Relaxed structures: In2Al3P4As

In In2Al3P4As, a fraction x of the Al atoms was replaced by Ga. Every composition used one cell of 10 atoms with 3 of these sites, and the atoms and the lattice relaxed.

In2Al3P4As (Imm2), relaxed in r2SCAN+D3(BJ):
{"group": "Imm2", "cell": {"a": 4.0, "b": 19.974, "c": 5.655}, "sites": [["Al", "2a", 0, 0, 0.0094], ["Al", "4d", 0, 0.201, 0.999], ["As", "2b", 0, 0.5, 0.2658], ["In", "4d", 0, 0.3942, 0.9969], ["P", "4d", 0, 0.1014, 0.2242], ["P", "4d", 0, 0.2921, 0.2673]]}

In2Al2GaP4As (Imm2), relaxed in r2SCAN+D3(BJ):
{"group": "Imm2", "cell": {"a": 3.995, "b": 19.934, "c": 5.667}, "sites": [["Al", "4d", 0, 0.2009, 0.9984], ["As", "2b", 0, 0.5, 0.2653], ["Ga", "2a", 0, 0, 0.0104], ["In", "4d", 0, 0.3941, 0.9968], ["P", "4d", 0, 0.1014, 0.2248], ["P", "4d", 0, 0.2919, 0.2672]]}
